Relaxed structures: Pt9Zn2Sn

One point defect at a time was put into Pt9Zn2Sn: Zn vacancy; Pt vacancy (site 4 of 4); C interstitial. The perfect cell has 24 atoms. Its lattice was held, and the atoms relaxed.

A neutral Zn vacancy in Pt9Zn2Sn (P4/mmm), 24-atom cell, relaxed in r2SCAN:
{"group": "I4mm", "cell": {"a": 5.568, "c": 23.655}, "sites": [["Pt", "4b", 0, 0.5, 0.0004], ["Pt", "4b", 0, 0.5, 0.1688], ["Pt", "4b", 0, 0.5, 0.3304], ["Pt", "8c", 0.249, 0.249, 0.2484], ["Pt", "8c", 0.2492, 0.2492, 0.0893], ["Pt", "8c", 0.2498, 0.2498, 0.4122], ["Sn", "2a", 0, 0, 0.0013], ["Sn", "2a", 0, 0, 0.5016], ["Zn", "2a", 0, 0, 0.3295], ["Zn", "2a", 0, 0, 0.6693], ["Zn", "2a", 0, 0, 0.8295]]}

A neutral Zn vacancy in Pt9Zn2Sn (P4/mmm), 24-atom cell, relaxed in PBEsol:
{"group": "I4mm", "cell": {"a": 5.541, "c": 23.534}, "sites": [["Pt", "4b", 0, 0.5, 0.0004], ["Pt", "4b", 0, 0.5, 0.1688], ["Pt", "4b", 0, 0.5, 0.3305], ["Pt", "8c", 0.2486, 0.2486, 0.2483], ["Pt", "8c", 0.2489, 0.2489, 0.0894], ["Pt", "8c", 0.2497, 0.2497, 0.4122], ["Sn", "2a", 0, 0, 0.0012], ["Sn", "2a", 0, 0, 0.5018], ["Zn", "2a", 0, 0, 0.3295], ["Zn", "2a", 0, 0, 0.6695], ["Zn", "2a", 0, 0, 0.8293]]}

A neutral Pt vacancy (site 4 of 4) in Pt9Zn2Sn (P4/mmm), 24-atom cell, relaxed in r2SCAN:
23
Lattice="-3.9374 3.9374 0 -3.9374 -3.9374 0 0 3.9374 11.8276" pbc="T T T"
Pt -3.937 0.07 0.005
Pt -3.937 3.867 0.005
Sn -5.803 -1.969 0.103
Sn -2.072 -1.969 0.103
Pt -5.906 0 2.061
Pt -1.969 0 2.061
Pt -3.937 1.969 2.109
Pt -3.937 -0.028 3.948
Pt -3.937 3.965 3.948
Zn -5.967 1.969 3.955
Zn -1.908 1.969 3.955
Pt -3.937 -1.969 5.892
Pt -5.906 0 5.887
Pt -1.969 0 5.887
Pt -3.937 1.969 5.912
Pt -3.937 0.019 7.835
Zn -5.906 1.969 7.815
Zn -1.969 1.969 7.815
Pt -3.937 3.918 7.835
Pt -3.937 5.906 9.691
Pt -3.937 1.969 9.792
Pt -5.906 3.937 9.794
Pt -1.969 3.937 9.794

A neutral Pt vacancy (site 4 of 4) in Pt9Zn2Sn (P4/mmm), 24-atom cell, relaxed in PBEsol:
23
Lattice="-3.9179 3.9179 0 -3.9179 -3.9179 0 0 3.9179 11.7672" pbc="T T T"
Sn -5.749 -1.959 0.112
Sn -2.087 -1.959 0.112
Pt -5.877 0 2.05
Pt -1.959 0 2.05
Pt -3.918 1.959 2.107
Pt -3.918 -0.033 3.93
Zn -5.936 1.959 3.937
Zn -1.9 1.959 3.937
Pt -3.918 3.951 3.93
Pt -3.918 -1.959 5.873
Pt -5.877 0 5.86
Pt -1.959 0 5.86
Pt -3.918 1.959 5.864
Pt -3.918 0.027 7.794
Zn -5.875 1.959 7.773
Zn -1.961 1.959 7.773
Pt -3.918 3.891 7.794
Pt -3.918 5.877 9.634
Pt -3.918 1.959 9.749
Pt -5.877 3.918 9.738
Pt -1.959 3.918 9.738
Pt -3.918 4.021 11.764
Pt -3.918 7.732 11.764

A neutral C interstitial in Pt9Zn2Sn (P4/mmm), 24-atom cell, relaxed in r2SCAN:
25
Lattice="-3.9374 3.9374 0 -3.9374 -3.9374 0 0 3.9374 11.8276" pbc="T T T"
Pt -3.937 -1.89 1.988
Pt -5.906 0.079 1.96
Pt -1.969 0.079 2.031
Pt -3.937 2.047 1.988
C -5.906 0.079 4.008
Pt -3.936 0.079 3.965
Zn -1.969 1.822 4.04
Zn -5.906 2.273 4.04
Pt -3.939 4.016 3.965
Pt -3.937 -1.89 5.983
Pt -5.906 0.079 6.021
Pt -1.969 0.079 5.975
Pt -3.937 2.047 5.983
Pt -3.926 0.079 7.874
Zn -1.969 2.028 7.861
Zn -5.906 2.067 7.861
Pt -3.949 4.016 7.874
Pt -1.969 4.016 9.748
Pt -3.937 2.047 9.76
Pt -5.906 4.016 9.771
Pt -3.937 5.985 9.76
Pt -3.931 0.079 11.805
Sn -5.906 2.017 11.768
Sn -1.969 2.078 11.768
Pt -3.944 4.016 11.805

A neutral C interstitial in Pt9Zn2Sn (P4/mmm), 24-atom cell, relaxed in PBEsol:
25
Lattice="-3.9179 3.9179 0 -3.9179 -3.9179 0 0 3.9179 11.7672" pbc="T T T"
Pt -3.918 -1.881 1.989
Pt -5.877 0.078 1.955
Pt -1.959 0.078 2.017
Pt -3.918 2.037 1.989
Pt -3.91 0.078 3.949
Pt -3.926 3.996 3.949
C -5.877 0.078 3.986
Zn -1.959 1.827 4.016
Zn -5.877 2.248 4.016
Pt -3.918 -1.881 5.947
Pt -1.959 0.078 5.944
Pt -3.918 2.037 5.947
Pt -5.877 0.078 5.987
Pt -3.908 0.078 7.831
Zn -1.959 2.018 7.819
Zn -5.877 2.056 7.819
Pt -3.928 3.996 7.831
Pt -3.918 2.037 9.708
Pt -5.877 3.996 9.719
Pt -1.959 3.996 9.698
Pt -3.918 5.955 9.708
Pt -3.91 0.078 11.747
Sn -5.877 2.008 11.709
Sn -1.959 2.067 11.709
Pt -3.926 3.996 11.747
